Relaxed structures: HfTiO4

Biaxial strain was applied to HfTiO4 in the (001) plane. Positive strain is tensile. Indices refer to the conventional cell of the ordered crystal (Pmmm). On the tetragonal axes of the simpler crystal in which Ti and Hf aren't told apart, (001) is of the type {110}. The atoms and the rest of the lattice relaxed, so that the only stress is the imposed one.

HfTiO4 (Pmmm), unstable to distortion according to a learned potential, relaxed in r2SCAN (VASP):
{"group": "Pmmm", "cell": {"a": 3.098, "b": 6.649, "c": 6.685}, "sites": [["Hf", "1b", 0.5, 0, 0], ["Hf", "1c", 0, 0, 0.5], ["O", "2m", 0, 0.2046, 0], ["O", "2n", 0, 0.3135, 0.5], ["O", "2s", 0.5, 0, 0.3036], ["O", "2t", 0.5, 0.5, 0.1942], ["Ti", "1e", 0, 0.5, 0], ["Ti", "1h", 0.5, 0.5, 0.5]]}

HfTiO4 (Pmmm), -2% biaxial strain in the (001) plane, relaxed in r2SCAN (VASP):
{"group": "Pmmm", "cell": {"a": 3.036, "b": 6.516, "c": 6.736}, "sites": [["Hf", "1b", 0.5, 0, 0], ["Hf", "1c", 0, 0, 0.5], ["O", "2m", 0, 0.2059, 0], ["O", "2n", 0, 0.3132, 0.5], ["O", "2s", 0.5, 0, 0.3018], ["O", "2t", 0.5, 0.5, 0.1955], ["Ti", "1e", 0, 0.5, 0], ["Ti", "1h", 0.5, 0.5, 0.5]]}

HfTiO4 (Pmmm), -2% biaxial strain in the (001) plane, relaxed in PBEsol (Quantum ESPRESSO):
{"group": "Pmmm", "cell": {"a": 3.031, "b": 6.514, "c": 6.74}, "sites": [["Hf", "1b", 0.5, 0, 0], ["Hf", "1c", 0, 0, 0.5], ["O", "2m", 0, 0.2069, 0], ["O", "2n", 0, 0.3141, 0.5], ["O", "2s", 0.5, 0, 0.3015], ["O", "2t", 0.5, 0.5, 0.1954], ["Ti", "1e", 0, 0.5, 0], ["Ti", "1h", 0.5, 0.5, 0.5]]}

HfTiO4 (Pmmm), -1% biaxial strain in the (001) plane, relaxed in r2SCAN (VASP):
{"group": "Pmmm", "cell": {"a": 3.067, "b": 6.583, "c": 6.71}, "sites": [["Hf", "1b", 0.5, 0, 0], ["Hf", "1c", 0, 0, 0.5], ["O", "2m", 0, 0.2052, 0], ["O", "2n", 0, 0.3133, 0.5], ["O", "2s", 0.5, 0, 0.3027], ["O", "2t", 0.5, 0.5, 0.1948], ["Ti", "1e", 0, 0.5, 0], ["Ti", "1h", 0.5, 0.5, 0.5]]}

HfTiO4 (Pmmm), -1% biaxial strain in the (001) plane, relaxed in PBEsol (Quantum ESPRESSO):
{"group": "Pmmm", "cell": {"a": 3.062, "b": 6.58, "c": 6.714}, "sites": [["Hf", "1b", 0.5, 0, 0], ["Hf", "1c", 0, 0, 0.5], ["O", "2m", 0, 0.2063, 0], ["O", "2n", 0, 0.3142, 0.5], ["O", "2s", 0.5, 0, 0.3025], ["O", "2t", 0.5, 0.5, 0.1947], ["Ti", "1e", 0, 0.5, 0], ["Ti", "1h", 0.5, 0.5, 0.5]]}

HfTiO4 (Pmmm), +1% biaxial strain in the (001) plane, relaxed in r2SCAN (VASP):
{"group": "Pmmm", "cell": {"a": 3.129, "b": 6.66, "c": 6.716}, "sites": [["Hf", "1b", 0.5, 0, 0], ["Hf", "1e", 0, 0.5, 0], ["O", "2o", 0.5, 0.3045, 0], ["O", "2p", 0.5, 0.1937, 0.5], ["O", "2q", 0, 0, 0.2039], ["O", "2r", 0, 0.5, 0.3137], ["Ti", "1c", 0, 0, 0.5], ["Ti", "1h", 0.5, 0.5, 0.5]]}

HfTiO4 (Pmmm), +1% biaxial strain in the (001) plane, relaxed in PBEsol (Quantum ESPRESSO):
{"group": "Pmmm", "cell": {"a": 3.124, "b": 6.663, "c": 6.713}, "sites": [["Hf", "1b", 0.5, 0, 0], ["Hf", "1e", 0, 0.5, 0], ["O", "2o", 0.5, 0.3044, 0], ["O", "2p", 0.5, 0.1935, 0.5], ["O", "2q", 0, 0, 0.205], ["O", "2r", 0, 0.5, 0.3146], ["Ti", "1c", 0, 0, 0.5], ["Ti", "1h", 0.5, 0.5, 0.5]]}

HfTiO4 (Pmmm), +2% biaxial strain in the (001) plane, relaxed in r2SCAN (VASP):
{"group": "Pmmm", "cell": {"a": 3.16, "b": 6.635, "c": 6.782}, "sites": [["Hf", "1b", 0.5, 0, 0], ["Hf", "1e", 0, 0.5, 0], ["O", "2o", 0.5, 0.3054, 0], ["O", "2p", 0.5, 0.1931, 0.5], ["O", "2q", 0, 0, 0.2032], ["O", "2r", 0, 0.5, 0.3138], ["Ti", "1c", 0, 0, 0.5], ["Ti", "1h", 0.5, 0.5, 0.5]]}

HfTiO4 (Pmmm), +2% biaxial strain in the (001) plane, relaxed in PBEsol (Quantum ESPRESSO):
{"group": "Pmmm", "cell": {"a": 3.155, "b": 6.637, "c": 6.78}, "sites": [["Hf", "1b", 0.5, 0, 0], ["Hf", "1e", 0, 0.5, 0], ["O", "2o", 0.5, 0.3053, 0], ["O", "2p", 0.5, 0.1929, 0.5], ["O", "2q", 0, 0, 0.2042], ["O", "2r", 0, 0.5, 0.3149], ["Ti", "1c", 0, 0, 0.5], ["Ti", "1h", 0.5, 0.5, 0.5]]}

HfTiO4 (Pmmm), +2% biaxial strain in the (001) plane, other dimensions held, relaxed in r2SCAN (VASP):
{"group": "Pmmm", "cell": {"a": 3.16, "b": 6.685, "c": 6.782}, "sites": [["Hf", "1b", 0.5, 0, 0], ["Hf", "1e", 0, 0.5, 0], ["O", "2o", 0.5, 0.3052, 0], ["O", "2p", 0.5, 0.1929, 0.5], ["O", "2q", 0, 0, 0.2029], ["O", "2r", 0, 0.5, 0.3141], ["Ti", "1c", 0, 0, 0.5], ["Ti", "1h", 0.5, 0.5, 0.5]]}

HfTiO4 (Pmmm), +2% biaxial strain in the (001) plane, other dimensions held, relaxed in PBEsol (Quantum ESPRESSO):
{"group": "Pmmm", "cell": {"a": 3.155, "b": 6.688, "c": 6.78}, "sites": [["Hf", "1b", 0.5, 0, 0], ["Hf", "1e", 0, 0.5, 0], ["O", "2o", 0.5, 0.3051, 0], ["O", "2p", 0.5, 0.1926, 0.5], ["O", "2q", 0, 0, 0.204], ["O", "2r", 0, 0.5, 0.3151], ["Ti", "1c", 0, 0, 0.5], ["Ti", "1h", 0.5, 0.5, 0.5]]}
